PbCdSn2Te4 (I4/mmm)

This crystal was built from PbCdSn2S4 (I4/mmm; itself made from PbS by substitution) by replacing S by Te.

We optimised the atoms and lattice with plane-wave r2SCAN in VASP, keeping the symmetry. For comparison we relaxed it with PBEsol (VASP) and the machine-learned potential SevenNet-0.

Computing times, on virtual CPUs of a shared Intel Xeon server
Method | k-points | One run
r2SCAN (VASP) | 10×10×10 | not given
r2SCAN (GPAW) | 10×10×10 | 10 min on 8 CPUs
PBEsol (VASP) | 10×10×10 | not given
SCAN (VASP) | 10×10×10 | not given
SCAN+rVV10 (VASP) | 10×10×10 | not given
r2SCANh (VASP) | 3×3×3 | not given
HSE06 (VASP) | 5×5×5 | not given
SevenNet-0 | n/a | under 1 s on 1 CPU
One run is the wall time to compute the 8-atom cell from scratch, at fixed geometry with those k-points, plus any analysis of its bands, orbitals and charges, which differs between methods. Semilocal runs correct the energies, forces and stresses of r2SCANh (VASP) for a coarse k-mesh, and a single run's time leaves them out.

data_PbCdSn2Te4
_symmetry_space_group_name_H-M 'I4/mmm'
_symmetry_Int_Tables_number 139
_cell_length_a 6.365
_cell_length_b 6.365
_cell_length_c 12.573
_cell_angle_alpha 90
_cell_angle_beta 90
_cell_angle_gamma 90
loop_
_atom_site_label
_atom_site_fract_x
_atom_site_fract_y
_atom_site_fract_z
Te1 0 0 0.2382
Te2 0 0.5 0
Cd1 0 0 0
Sn1 0 0.5 0.25
Pb1 0 0 0.5

Cd has 6 Te at 3.00 to 3.18 Å; Sn has 6 Te at 3.14 to 3.19 Å.

Method | Formation energy (eV/atom) | Volume per atom (Å³) | Bulk modulus (GPa)
r2SCAN | −0.355 | 31.83 | n/a
PBEsol | −0.299 | 30.59 | n/a
SevenNet-0 | −0.346 | 32.54 | 40

It has no band gap in r2SCAN.

At 0 K, SevenNet-0 finds a vibration that is very soft or unstable.